Relaxed structures from a DFT study of interstitial Ar in ZrO2 (Pca21)

They can include metastable forms and reference structures, such as a clean host or a free molecule. Learned potentials proposed many of the starting structures, and made any amorphous part.

A periodic cell (ArO128Zr64, charge -1, atomic moments summing to 0.7 μB), relaxed in r2SCAN:
193
Lattice="0 10.1442 10.1948 0 10.1442 -10.1948 -10.5722 10.1442 0" pbc="T T T"
O -1.216 10.346 -8.922
O -3.863 15.016 -8.92
O -6.495 15.4 -8.932
O -9.13 20.128 -8.815
O -1.951 13.047 -8.347
O -7.241 18.049 -8.322
Zr -2.805 11.324 -7.652
Zr -5.442 14.027 -7.668
Zr -0.166 8.959 -7.643
Zr -8.095 16.373 -7.644
O -1.451 10.317 -6.365
O -4.064 15.033 -6.382
O -6.699 15.392 -6.391
O -9.409 19.979 -6.204
O -3.369 17.428 -5.855
O -0.738 7.916 -5.84
O -3.335 12.33 -5.821
O -5.978 13.028 -5.832
O -0.672 13.078 -5.803
O -8.622 17.354 -5.769
O -6.012 18.091 -5.787
O -8.567 22.277 -5.163
Zr -2.494 8.946 -5.107
Zr -5.125 11.32 -5.123
Zr -7.768 14.026 -5.133
Zr -2.474 14.038 -5.116
Zr -10.421 16.38 -5.119
Zr -5.121 16.394 -5.11
Zr -7.768 19.109 -5.094
Zr -10.495 21.496 -4.973
O -6.513 15.419 -3.859
O -1.2 5.224 -3.821
O -3.884 9.949 -3.833
O -6.517 10.342 -3.846
O -1.284 10.284 -3.793
O -9.145 15.011 -3.848
O -3.853 15.041 -3.837
O -1.235 15.413 -3.821
O -3.857 20.092 -3.821
O -6.511 20.486 -3.824
O -9.159 25.148 -3.829
O -9.187 20.039 -3.74
O -1.927 7.925 -3.282
O -4.563 12.329 -3.298
O -7.21 13.038 -3.331
O -1.936 13.013 -3.297
O -9.888 17.395 -3.285
O -4.575 17.412 -3.277
O -7.213 18.136 -3.26
O -1.927 18.11 -3.261
O -7.246 23.246 -3.099
O -9.99 22.397 -3.023
Zr -8.12 16.461 -2.653
Zr -0.153 3.838 -2.56
Zr -5.489 8.953 -2.568
Zr -8.1 11.344 -2.601
Zr -2.806 11.313 -2.578
Zr -5.429 14.027 -2.609
Zr -2.809 16.412 -2.558
Zr -8.119 21.489 -2.575
Zr -2.791 6.248 -2.543
Zr -0.155 8.964 -2.542
Zr -0.172 14.052 -2.526
Zr -5.439 19.116 -2.543
O -9.384 15.138 -1.353
O -6.702 15.51 -1.356
O -1.421 5.254 -1.269
O -4.056 9.929 -1.29
O -1.424 10.347 -1.268
O -6.729 10.372 -1.292
O -4.071 15.042 -1.285
O -1.424 15.421 -1.277
O -4.045 20.081 -1.27
O -6.705 20.484 -1.286
O -9.343 25.177 -1.276
O -9.346 20.085 -1.236
O -8.793 12.554 -1.008
O -5.99 13.079 -0.853
O -6.03 7.892 -0.814
O -0.746 2.874 -0.739
O -3.336 7.253 -0.713
O -0.697 7.97 -0.717
O -3.337 12.339 -0.741
O -0.708 13.074 -0.659
O -8.629 17.414 -0.749
O -3.349 17.39 -0.706
O -5.964 18.108 -0.708
O -0.696 18.103 -0.722
O -8.6 22.447 -0.657
O -3.324 22.446 -0.686
O -5.943 23.192 -0.668
O -8.63 27.549 -0.714
Zr -7.841 14.235 -0.266
Zr -5.041 11.301 -0.058
Zr -2.492 3.884 -0.011
Zr -5.126 6.246 -0.037
Zr -2.462 8.966 0.005
Zr -10.411 11.34 0.005
Zr -2.492 14.062 -0.006
Zr -10.428 16.436 -0.011
Zr -5.117 16.385 0.015
Zr -7.753 19.102 -0.016
Zr -2.474 19.098 -0.007
Zr -10.397 21.485 -0.018
Zr -5.117 21.465 -0.009
Zr -7.745 24.166 -0.019
Zr -10.39 26.548 -0.002
Zr -7.747 8.945 0.067
Ar -7.319 12.06 0.951
O -6.158 9.926 1.068
O -9.137 15.017 1.194
O -6.531 15.188 1.232
O -1.228 5.277 1.266
O -3.71 10.048 1.269
O -1.143 10.321 1.282
O -3.854 15.045 1.279
O -1.218 15.412 1.269
O -9.113 20.081 1.288
O -3.853 20.081 1.276
O -6.491 20.452 1.269
O -9.146 25.159 1.262
O -4.558 7.263 1.784
O -1.914 7.947 1.823
O -9.885 12.424 1.752
O -1.974 13.045 1.818
O -9.848 17.38 1.815
O -4.588 17.379 1.828
O -7.192 18.021 1.804
O -1.937 18.106 1.816
O -9.874 22.465 1.839
O -4.586 22.456 1.836
O -7.218 23.177 1.833
O -9.877 27.537 1.839
O -4.708 12.338 1.864
Zr -0.186 3.931 2.536
Zr -2.807 6.252 2.526
Zr -0.132 8.944 2.534
Zr -0.163 14.026 2.522
Zr -8.078 16.338 2.541
Zr -2.792 16.394 2.532
Zr -5.445 19.097 2.541
Zr -8.083 21.472 2.525
Zr -5.389 8.917 2.593
Zr -2.766 11.347 2.57
Zr -5.463 14.028 2.72
Zr -8.436 11.456 3.046
O -7.477 13.331 3.064
O -1.435 5.285 3.821
O -4.042 9.96 3.832
O -1.415 10.314 3.814
O -6.715 10.363 3.791
O -4.027 15.032 3.832
O -9.369 15.058 3.815
O -1.424 15.393 3.819
O -6.608 15.586 3.849
O -9.345 20.091 3.818
O -4.072 20.104 3.812
O -6.712 20.481 3.8
O -9.367 25.147 3.807
O -0.722 13.007 4.333
O -8.639 17.412 4.35
O -8.63 22.464 4.35
O -0.704 7.954 4.381
O -3.322 12.316 4.393
O -3.356 17.404 4.351
O -5.957 18.168 4.411
O -5.758 13.191 4.773
Zr -2.467 8.955 5.09
Zr -5.101 11.316 5.138
Zr -7.695 14.025 5.092
Zr -2.471 14.032 5.097
Zr -10.404 16.396 5.102
Zr -5.107 16.433 5.11
Zr -7.765 19.099 5.071
Zr -10.413 21.461 5.053
O -1.212 10.326 6.368
O -3.847 15.035 6.378
O -6.519 15.429 6.378
O -9.152 20.086 6.375
O -9.884 22.479 6.806
O -1.937 13.018 6.926
O -9.861 17.397 6.934
O -4.567 17.413 6.937
O -7.232 18.095 6.887
O -4.568 12.264 7.037
Zr -0.14 8.968 7.649
Zr -5.446 14.016 7.62
Zr -8.079 16.387 7.638
Zr -2.786 11.314 7.658
O -1.404 10.324 8.93
O -4.06 15.016 8.919
O -6.698 15.392 8.915
O -9.335 20.151 8.96

A periodic cell (ArO128Zr64, charge +1, atomic moments summing to 0.9 μB), relaxed in r2SCAN:
193
Lattice="0 10.1442 10.1948 0 10.1442 -10.1948 -10.5722 10.1442 0" pbc="T T T"
O -1.195 10.339 -8.9
O -3.857 15.009 -8.922
O -6.494 15.385 -8.938
O -9.1 20.109 -8.793
O -1.917 13.02 -8.37
O -7.223 18.029 -8.333
Zr -5.441 14.022 -7.667
Zr -8.095 16.361 -7.657
Zr -0.179 8.931 -7.637
Zr -2.807 11.321 -7.64
O -4.061 15.028 -6.382
O -6.704 15.399 -6.393
O -1.472 10.319 -6.328
O -9.487 20.093 -6.21
O -3.368 17.417 -5.857
O -0.743 7.917 -5.846
O -3.355 12.338 -5.834
O -5.99 13.024 -5.842
O -0.707 13.034 -5.836
O -8.648 17.396 -5.806
O -6.015 18.1 -5.772
O -8.739 22.375 -5.379
Zr -2.509 8.933 -5.092
Zr -5.135 11.32 -5.12
Zr -7.771 14.021 -5.135
Zr -2.486 14.036 -5.12
Zr -10.433 16.371 -5.119
Zr -5.122 16.389 -5.111
Zr -7.787 19.066 -5.051
Zr -0.008 11.37 -4.908
O -9.149 15.016 -3.851
O -6.517 15.418 -3.862
O -1.199 5.217 -3.817
O -3.884 9.947 -3.828
O -6.52 10.334 -3.841
O -1.284 10.264 -3.755
O -3.853 15.036 -3.838
O -1.234 15.4 -3.824
O -9.177 20.073 -3.752
O -3.855 20.086 -3.824
O -6.503 20.471 -3.832
O -9.162 25.156 -3.824
O -1.923 7.91 -3.278
O -4.559 12.331 -3.302
O -7.212 13.035 -3.332
O -1.908 12.972 -3.339
O -9.871 17.414 -3.31
O -4.576 17.406 -3.277
O -7.219 18.135 -3.258
O -1.924 18.106 -3.259
O -7.247 23.194 -3.223
O -9.968 22.405 -3.061
Zr -8.122 16.448 -2.65
Zr -0.146 3.829 -2.552
Zr -5.486 8.949 -2.569
Zr -8.099 11.344 -2.59
Zr -2.817 11.308 -2.563
Zr -5.427 14.028 -2.609
Zr -2.806 16.406 -2.56
Zr -2.797 6.237 -2.544
Zr -0.153 8.945 -2.523
Zr -0.173 14.054 -2.525
Zr -5.431 19.105 -2.536
Zr -8.101 21.475 -2.547
O -9.381 15.141 -1.355
O -6.69 15.521 -1.363
O -1.426 5.24 -1.268
O -4.058 9.92 -1.286
O -1.427 10.336 -1.252
O -6.727 10.366 -1.281
O -4.063 15.041 -1.282
O -1.423 15.414 -1.278
O -4.048 20.092 -1.276
O -6.705 20.472 -1.282
O -9.351 25.173 -1.275
O -9.348 20.079 -1.236
O -8.797 12.558 -0.992
O -5.993 13.082 -0.857
O -6.031 7.89 -0.811
O -3.342 12.337 -0.752
O -0.728 2.869 -0.707
O -3.339 7.244 -0.718
O -0.697 7.955 -0.717
O -0.714 13.057 -0.685
O -8.63 17.408 -0.744
O -3.348 17.402 -0.714
O -5.962 18.11 -0.711
O -0.699 18.106 -0.718
O -8.612 22.449 -0.681
O -3.346 22.464 -0.731
O -5.974 23.159 -0.723
O -8.636 27.549 -0.721
Zr -7.83 14.246 -0.285
Zr -5.037 11.291 -0.059
Zr -2.493 3.876 -0.013
Zr -5.128 6.237 -0.042
Zr -2.465 8.952 0.008
Zr -10.41 11.334 0.026
Zr -2.481 14.05 -0.012
Zr -10.427 16.426 -0.006
Zr -5.104 16.402 0.001
Zr -7.758 19.098 -0.012
Zr -2.47 19.108 -0.009
Zr -10.404 21.474 -0.012
Zr -5.118 21.461 -0.002
Zr -7.756 24.161 -0.013
Zr -10.399 26.545 -0.005
Zr -7.734 8.935 0.061
Ar -7.312 12.08 0.934
O -6.183 9.95 1.105
O -9.123 14.979 1.207
O -6.524 15.185 1.222
O -1.225 5.268 1.268
O -3.721 10.029 1.272
O -1.15 10.316 1.291
O -3.841 15.046 1.283
O -1.215 15.407 1.272
O -9.118 20.075 1.292
O -3.843 20.085 1.278
O -6.489 20.448 1.272
O -9.149 25.157 1.261
O -4.549 7.245 1.777
O -1.91 7.937 1.823
O -4.679 12.349 1.823
O -1.966 13.035 1.809
O -9.849 17.365 1.822
O -4.586 17.371 1.832
O -7.189 18.022 1.798
O -1.937 18.11 1.815
O -9.869 22.466 1.826
O -4.569 22.465 1.815
O -7.209 23.162 1.815
O -9.874 27.538 1.829
O -9.821 12.374 1.89
Zr -0.193 3.929 2.533
Zr -2.799 6.242 2.525
Zr -0.135 8.941 2.538
Zr -0.163 14.018 2.525
Zr -8.075 16.359 2.535
Zr -2.775 16.405 2.539
Zr -5.44 19.097 2.544
Zr -8.084 21.468 2.529
Zr -5.387 8.877 2.577
Zr -2.764 11.339 2.561
Zr -5.351 14.09 2.627
Zr -8.364 11.337 3.017
O -7.296 13.237 3.091
O -1.416 5.266 3.818
O -4.047 9.939 3.826
O -6.738 10.34 3.793
O -1.423 10.307 3.821
O -9.34 15.014 3.811
O -4.015 15.037 3.842
O -1.423 15.387 3.827
O -6.611 15.553 3.833
O -9.349 20.08 3.827
O -4.082 20.103 3.818
O -6.719 20.474 3.805
O -9.369 25.156 3.809
O -0.737 12.993 4.33
O -3.361 17.406 4.348
O -8.642 22.466 4.341
O -0.702 7.941 4.382
O -3.366 12.331 4.369
O -8.636 17.39 4.351
O -5.969 18.155 4.402
O -5.859 13.115 4.576
Zr -2.454 8.935 5.093
Zr -5.076 11.239 5.123
Zr -2.467 14.02 5.107
Zr -7.74 14.081 5.09
Zr -10.4 16.392 5.102
Zr -5.114 16.436 5.109
Zr -7.771 19.098 5.075
Zr -10.413 21.453 5.061
O -1.212 10.322 6.379
O -3.859 15.023 6.375
O -6.517 15.398 6.365
O -9.15 20.082 6.39
O -9.876 22.477 6.811
O -4.567 12.304 6.922
O -1.927 13.012 6.931
O -9.866 17.398 6.928
O -4.569 17.409 6.927
O -7.226 18.082 6.884
Zr -5.455 14.008 7.629
Zr -0.139 8.968 7.658
Zr -2.79 11.316 7.651
Zr -8.085 16.398 7.651
O -1.4 10.344 8.94
O -4.072 15.009 8.915
O -6.71 15.376 8.907
O -9.34 20.156 8.983

A periodic cell (ArO128Zr64, charge +3, atomic moments summing to 0.9 μB), relaxed in r2SCAN:
193
Lattice="0 10.1442 10.1948 0 10.1442 -10.1948 -10.5722 10.1442 0" pbc="T T T"
O -3.841 15.034 -8.925
O -6.511 15.427 -8.946
O -9.219 20.105 -8.935
O -1.332 10.264 -8.828
O -1.927 12.981 -8.4
O -7.233 18.146 -8.359
Zr -5.44 14.057 -7.691
Zr -8.107 16.431 -7.705
Zr -0.17 8.913 -7.588
Zr -2.86 11.339 -7.603
O -4.08 15.027 -6.363
O -6.687 15.488 -6.426
O -9.351 20.101 -6.369
O -1.452 10.321 -6.336
O -6.025 13.041 -5.896
O -0.711 7.949 -5.786
O -3.397 12.335 -5.797
O -0.739 13.012 -5.816
O -8.643 17.396 -5.818
O -3.363 17.392 -5.799
O -5.983 18.114 -5.816
O -8.651 22.473 -5.802
Zr -7.803 14.154 -5.314
Zr -2.508 8.962 -5.072
Zr -5.158 11.351 -5.115
Zr -2.484 14.029 -5.107
Zr -10.427 16.393 -5.093
Zr -5.13 16.41 -5.091
Zr -7.765 19.1 -5.108
Zr -10.433 21.453 -5.092
O -6.519 10.232 -3.856
O -9.136 14.959 -3.859
O -1.202 5.233 -3.808
O -3.884 9.976 -3.806
O -1.234 10.322 -3.802
O -7.355 12.648 -3.812
O -3.851 15.025 -3.812
O -6.52 15.23 -3.84
O -1.234 15.374 -3.817
O -9.16 20.068 -3.821
O -3.878 20.073 -3.816
O -6.513 20.455 -3.82
O -9.155 25.154 -3.818
O -1.936 7.935 -3.263
O -1.976 13.02 -3.265
O -7.203 18.047 -3.287
O -1.955 18.089 -3.291
O -9.887 22.453 -3.267
O -7.219 23.159 -3.269
O -4.694 12.342 -3.243
O -9.859 17.354 -3.242
O -4.6 17.36 -3.236
Zr -8.145 10.945 -2.705
Zr -0.135 3.839 -2.566
Zr -0.171 8.947 -2.555
Zr -8.094 16.375 -2.597
Zr -2.771 16.382 -2.582
Zr -8.1 21.461 -2.559
Zr -2.781 6.226 -2.54
Zr -5.425 8.909 -2.531
Zr -2.817 11.32 -2.54
O -7.297 13.033 -2.509
Zr -0.16 14.008 -2.546
Zr -5.301 14.11 -2.473
Zr -5.454 19.102 -2.548
O -1.361 5.205 -1.275
O -4.085 9.962 -1.258
O -6.751 10.323 -1.283
O -1.441 10.315 -1.271
O -9.229 14.938 -1.259
O -1.403 15.413 -1.268
O -6.546 15.582 -1.292
O -9.361 20.069 -1.275
O -4.093 20.104 -1.266
O -6.731 20.475 -1.282
O -9.351 25.16 -1.278
O -3.977 15.048 -1.25
O -1.511 20.425 -1.222
O -3.319 17.41 -0.767
O -0.605 2.815 -0.713
O -3.339 7.254 -0.733
O -0.698 7.936 -0.712
O -5.995 7.963 -0.699
O -3.381 12.358 -0.734
O -0.723 13.019 -0.722
O -8.59 17.336 -0.701
O -0.722 18.118 -0.681
O -5.963 18.174 -0.651
O -8.646 22.466 -0.732
O -3.325 22.475 -0.722
O -5.991 23.181 -0.72
O -8.645 27.552 -0.713
O -5.962 13.17 -0.555
Ar -8.431 12.204 -0.353
Zr -2.465 3.879 0.004
Zr -5.111 6.249 -0.012
Zr -7.782 8.926 0.034
Zr -2.486 8.951 0.006
Zr -5.104 11.34 0.021
Zr -2.455 14.034 0.018
Zr -10.399 16.394 -0.001
Zr -5.016 16.506 0.002
Zr -7.782 19.11 -0.003
Zr -2.555 19.064 0.049
Zr -10.412 21.455 -0.017
Zr -5.139 21.479 -0.015
Zr -7.777 24.176 -0.021
Zr -10.418 26.529 -0.018
Zr -0.124 1.037 0.115
Zr -7.561 14.468 0.114
O -1.198 5.24 1.281
O -3.879 9.973 1.27
O -1.232 10.335 1.28
O -6.539 10.385 1.273
O -3.86 15.046 1.292
O -9.118 15.076 1.315
O -1.215 15.399 1.283
O -6.456 15.581 1.341
O -9.165 20.106 1.264
O -3.898 20.123 1.294
O -6.527 20.506 1.264
O -9.156 25.182 1.255
O -4.586 7.271 1.825
O -1.95 7.962 1.836
O -1.944 13.029 1.84
O -9.878 17.416 1.827
O -4.524 17.471 1.805
O -9.874 22.481 1.798
O -4.585 22.494 1.816
O -7.244 23.214 1.831
O -9.867 27.555 1.821
O -9.922 12.294 1.874
O -4.575 12.327 1.85
O -7.238 13.137 1.885
O -1.93 18.065 1.851
O -7.26 18.159 1.888
Zr -5.446 8.98 2.544
Zr -0.17 8.969 2.541
Zr -0.17 14.019 2.525
Zr -5.462 19.136 2.528
Zr -8.103 21.485 2.515
Zr -0.16 3.879 2.569
Zr -2.811 6.263 2.554
Zr -2.802 11.324 2.556
Zr -8.111 11.359 2.587
Zr -5.431 14.015 2.59
Zr -2.799 16.383 2.581
Zr -8.115 16.461 2.631
O -1.44 5.251 3.827
O -4.062 9.953 3.825
O -6.715 10.339 3.825
O -1.416 10.338 3.838
O -9.377 15.029 3.845
O -4.064 15.021 3.849
O -6.716 15.4 3.847
O -1.42 15.39 3.843
O -9.348 20.12 3.804
O -4.101 20.104 3.846
O -6.715 20.499 3.818
O -9.364 25.212 3.769
O -6.004 18.066 4.344
O -8.69 22.524 4.32
O -0.717 7.95 4.377
O -3.344 12.321 4.39
O -5.984 13.022 4.39
O -0.699 13.021 4.383
O -8.675 17.381 4.419
O -3.356 17.401 4.393
Zr -7.732 19.051 5.012
Zr -2.489 8.962 5.08
Zr -5.13 11.314 5.105
Zr -7.77 14.031 5.106
Zr -2.477 14.018 5.11
Zr -10.452 16.38 5.112
Zr -5.117 16.378 5.106
Zr -10.442 21.457 5.082
O -9.233 19.914 6.288
O -1.238 10.326 6.403
O -3.849 15.014 6.389
O -6.505 15.397 6.38
O -4.567 12.324 6.929
O -1.884 12.998 6.932
O -4.572 17.385 6.933
O -7.246 18.098 6.934
O -9.92 17.339 6.986
O -9.787 22.372 6.999
Zr -2.832 11.316 7.638
Zr -5.45 14.03 7.647
Zr -8.098 16.379 7.638
Zr -0.231 8.887 7.657
O -4.044 15.017 8.927
O -6.704 15.409 8.914
O -9.416 20.15 8.904

A periodic cell (ArO64Zr32, charge +4), relaxed in r2SCAN:
97
Lattice="10.5722 0 0 5.2861 -10.1442 0 5.2861 0 -10.1948" pbc="T T T"
Zr 18.637 -6.215 -10.175
Zr 10.755 -3.904 -10.157
Zr 16.017 -3.873 -10.159
Zr 10.663 -8.848 -10.09
Zr 15.863 -8.787 -10.055
Zr 8.092 -1.213 -10.107
Zr 13.372 -1.22 -10.132
O 12.01 -5.251 -8.913
O 17.303 -5.245 -8.892
O 9.346 -4.903 -8.925
O 14.626 -4.873 -8.908
O 6.588 -0.272 -8.887
O 11.98 -0.144 -8.882
O 19.893 -9.987 -8.836
O 14.623 -9.945 -8.825
O 14.164 -7.342 -8.696
O 8.833 -7.403 -8.634
O 11.479 -7.868 -8.459
O 16.677 -7.863 -8.394
O 11.312 -2.877 -8.395
O 13.865 -2.235 -8.362
O 5.977 -2.905 -8.316
O 8.672 -2.18 -8.324
Zr 10.424 -6.251 -7.725
Zr 15.724 -6.185 -7.677
Zr 10.489 -1.15 -7.691
Zr 18.37 -8.928 -7.62
Zr 13.039 -3.922 -7.603
Zr 7.78 -3.839 -7.634
Zr 4.939 -1.289 -7.629
Zr 13.354 -8.653 -7.398
O 6.768 -0.201 -7.422
O 11.79 -5.318 -6.368
O 14.44 -4.968 -6.364
O 9.155 -4.826 -6.375
O 14.483 -10.058 -6.262
O 9.162 -9.934 -6.263
O 6.474 -5.207 -6.348
O 11.811 -0.174 -6.305
O 14.855 -7.51 -6.185
O 9.617 -7.218 -6.098
O 17.657 -7.852 -5.898
O 10.085 -2.306 -5.906
O 12.261 -7.953 -5.803
O 7.282 -2.853 -5.76
O 12.568 -2.948 -5.776
O 4.529 -2.22 -5.828
Zr 8.019 -6.149 -5.168
Zr 13.348 -6.265 -5.115
Zr 10.816 -4 -5.052
Zr 5.432 -3.863 -5.068
Zr 16.026 -8.941 -5.047
Zr 8.589 -1.477 -5.036
Zr 13.332 -1.183 -5.046
Ar 6.333 -0.454 -4.932
Zr 10.278 -8.494 -4.792
O 12.038 -5.276 -3.794
O 6.721 -5.227 -3.799
O 9.356 -4.954 -3.823
O 14.643 -4.88 -3.826
O 9.335 -10.012 -3.691
O 14.679 -10.02 -3.721
O 12.005 -0.173 -3.709
O 8.86 -7.457 -3.605
O 14.166 -7.333 -3.575
O 6.127 -7.866 -3.369
O 11.47 -7.846 -3.273
O 5.996 -2.843 -3.28
O 3.334 -2.232 -3.262
O 11.301 -2.894 -3.25
O 8.777 -2.277 -3.214
Zr 5.17 -6.207 -2.597
Zr 7.753 -8.947 -2.465
Zr 10.441 -6.204 -2.51
Zr 7.744 -3.879 -2.515
Zr 13.044 -3.895 -2.512
O 6.732 -0.178 -2.461
Zr 4.957 -1.32 -2.382
Zr 10.483 -1.192 -2.392
Zr 13.369 -8.648 -2.314
O 6.484 -5.239 -1.263
O 3.867 -4.944 -1.269
O 9.145 -4.874 -1.269
O 9.077 -9.994 -1.163
O 14.411 -10.018 -1.165
O 11.776 -5.245 -1.241
O 14.895 -7.47 -1.078
O 1.188 -0.123 -1.088
O 9.688 -7.346 -0.976
O 6.412 -0.268 -1.012
O 7.057 -7.826 -0.836
O 7.176 -2.858 -0.763
O 12.356 -7.88 -0.708
O 1.895 -2.851 -0.721
O 4.478 -2.268 -0.652
O 9.85 -2.198 -0.629
Zr 8.061 -6.221 -0.052

A periodic cell (ArO64Zr32, charge +3, atomic moments summing to 0.9 μB), relaxed in r2SCAN:
97
Lattice="10.5722 0 0 5.2861 -10.1442 0 5.2861 0 -10.1948" pbc="T T T"
Ar 18.376 -9.521 -9.216
O 15.365 -0.239 -9.079
O 11.674 -1.451 -8.989
O 14.708 -9.929 -8.879
O 17.303 -5.308 -8.932
O 11.996 -5.191 -8.931
O 9.396 -4.863 -8.942
O 14.665 -4.922 -8.934
O 6.894 -0.201 -8.891
O 11.303 -7.931 -8.477
O 6.076 -2.958 -8.458
O 11.346 -2.814 -8.516
O 13.952 -7.263 -8.424
O 8.651 -7.18 -8.37
O 14.04 -2.283 -8.443
O 8.694 -2.221 -8.392
O 16.615 -7.974 -8.263
Zr 15.713 -6.286 -7.657
Zr 10.446 -6.248 -7.705
Zr 7.798 -3.932 -7.687
Zr 13.151 -3.945 -7.655
Zr 13.06 -8.889 -7.642
Zr 5.305 -1.402 -7.485
Zr 10.272 -1.134 -7.48
Zr 18.481 -8.485 -6.997
O 9.152 -10.016 -6.455
O 17.057 -10.114 -6.447
O 6.557 -5.275 -6.366
O 11.807 -5.251 -6.394
O 9.215 -4.855 -6.367
O 14.453 -4.898 -6.367
O 14.352 -9.958 -6.314
O 6.502 -0.164 -6.323
O 9.594 -7.422 -5.992
O 7.106 -2.807 -5.969
O 12.414 -2.791 -5.993
O 12.374 -7.87 -5.909
O 15.078 -7.29 -5.859
O 4.489 -2.271 -5.795
O 9.791 -2.19 -5.762
O 7.073 -7.801 -5.383
Zr 10.739 -8.976 -5.099
Zr 13.358 -6.262 -5.097
Zr 5.441 -3.932 -5.08
Zr 10.782 -3.879 -5.122
Zr 13.338 -1.193 -5.136
Zr 15.888 -8.947 -5.019
Zr 8.138 -6.082 -4.997
Zr 8.019 -1.216 -5.042
O 9.322 -9.942 -3.866
O 11.959 -0.194 -3.886
O 14.583 -9.989 -3.801
O 6.684 -5.254 -3.803
O 11.992 -5.24 -3.842
O 14.622 -4.902 -3.829
O 9.379 -4.848 -3.814
O 6.67 -0.174 -3.787
O 11.276 -7.934 -3.361
O 11.334 -2.857 -3.36
O 13.915 -7.319 -3.339
O 8.662 -7.219 -3.257
O 6.022 -2.861 -3.333
O 3.348 -2.167 -3.323
O 8.616 -2.201 -3.263
O 5.901 -8.071 -3.087
Zr 7.78 -8.962 -2.619
Zr 5.078 -6.303 -2.565
Zr 10.445 -6.261 -2.559
Zr 7.783 -3.909 -2.562
Zr 13.068 -3.856 -2.578
Zr 5.128 -1.173 -2.563
Zr 10.45 -1.181 -2.614
Zr 13.031 -8.99 -2.509
O 14.453 -10.031 -1.27
O 9.158 -9.946 -1.286
O 6.484 -5.342 -1.293
O 11.81 -5.255 -1.304
O 3.857 -4.928 -1.305
O 9.142 -4.93 -1.285
O 1.28 -0.252 -1.313
O 6.47 -0.161 -1.203
O 9.909 -2.368 -0.911
O 7.3 -7.98 -0.754
O 12.4 -7.849 -0.849
O 7.207 -3.005 -0.788
O 4.566 -2.262 -0.834
O 4.515 -7.302 -0.737
O 9.852 -7.242 -0.745
O 1.964 -2.916 -0.743
Zr 5.57 -8.925 -0.148
Zr 5.4 -3.969 -0.13
Zr 8.29 -1.516 -0.122
Zr 2.87 -1.243 -0.052
Zr 10.625 -8.879 -0.038
Zr 13.36 -6.261 -0.038
Zr 8.074 -6.24 -0.025
Zr 10.783 -3.982 -0.028

A periodic cell (ArO64Zr32, charge +3, atomic moments summing to 0.9 μB), relaxed in r2SCAN:
97
Lattice="10.5722 0 0 5.2861 -10.1442 0 5.2861 0 -10.1948" pbc="T T T"
Zr 13.327 -6.284 -10.179
Zr 10.681 -3.882 -10.16
Zr 15.904 -8.953 -10.12
Zr 16.017 -4.107 -10.089
Zr 13.234 -1.222 -10.137
O 19.878 -9.974 -8.987
O 14.56 -10.003 -8.879
O 11.959 -5.262 -8.915
O 17.273 -5.339 -8.91
O 9.321 -4.941 -8.932
O 14.578 -4.932 -8.895
O 6.646 -0.23 -8.949
O 11.913 -0.196 -8.921
O 11.266 -7.979 -8.45
O 8.673 -7.314 -8.451
O 8.593 -2.254 -8.468
O 13.909 -7.32 -8.407
O 5.971 -2.962 -8.354
O 11.235 -2.864 -8.406
O 16.508 -8.008 -8.3
O 13.81 -2.111 -8.237
Zr 18.371 -9.012 -7.737
Zr 10.404 -6.308 -7.663
Zr 7.762 -3.924 -7.664
Zr 5.087 -1.218 -7.696
Zr 13.016 -9 -7.648
Zr 15.674 -6.276 -7.647
Zr 12.989 -3.85 -7.648
Zr 10.352 -1.191 -7.618
O 9.164 -9.915 -6.391
O 6.476 -5.263 -6.382
O 11.762 -5.236 -6.398
O 9.138 -4.92 -6.4
O 14.39 -4.831 -6.399
O 6.471 -0.231 -6.365
O 11.778 -0.171 -6.42
O 14.366 -9.987 -6.306
O 7.264 -7.833 -5.996
O 9.711 -2.317 -5.952
O 12.483 -7.922 -5.891
O 15.117 -7.163 -5.856
O 7.163 -2.953 -5.867
O 9.884 -7.258 -5.821
O 12.434 -2.846 -5.818
O 4.595 -2.188 -5.847
Zr 16.228 -8.735 -5.302
Zr 13.298 -6.185 -5.241
Zr 7.92 -1.303 -5.17
Zr 10.764 -8.944 -5.085
Zr 8.118 -6.192 -5.121
Zr 5.389 -3.917 -5.147
Zr 10.702 -3.889 -5.14
Zr 13.434 -1.163 -5.137
Ar 10.12 -0.576 -4.079
O 17.674 -9.94 -4.027
O 9.569 -10.026 -3.784
O 6.687 -5.271 -3.825
O 12.005 -5.314 -3.837
O 9.347 -4.89 -3.838
O 14.596 -4.919 -3.833
O 6.911 -0.174 -3.775
O 14.477 -8.528 -3.721
O 6.057 -7.803 -3.383
O 13.904 -7.271 -3.374
O 6.01 -2.884 -3.369
O 8.648 -7.269 -3.345
O 11.278 -2.951 -3.321
O 3.329 -2.206 -3.312
O 11.303 -7.954 -3.229
O 8.662 -2.269 -3.123
Zr 10.393 -6.249 -2.566
Zr 13.041 -3.911 -2.612
Zr 7.904 -8.939 -2.517
Zr 5.159 -6.118 -2.522
Zr 7.749 -3.906 -2.545
Zr 5.135 -1.274 -2.539
Zr 12.911 -8.997 -2.314
Zr 10.547 -1.692 -1.922
O 9.117 -0.052 -1.351
O 11.823 -5.315 -1.273
O 3.837 -4.89 -1.28
O 9.141 -4.91 -1.265
O 1.208 -0.169 -1.347
O 9.128 -9.991 -1.221
O 6.463 -5.256 -1.242
O 6.408 -0.187 -1.226
O 4.448 -7.384 -0.934
O 12.203 -2.758 -0.898
O 7.14 -7.929 -0.771
O 9.799 -7.295 -0.77
O 7.098 -2.868 -0.76
O 4.432 -2.275 -0.789
O 12.424 -7.997 -0.59
O 9.688 -2.387 -0.326
Zr 5.416 -8.966 -0.051
Zr 13.399 -6.282 -0.008
Zr 2.778 -1.197 -0.003
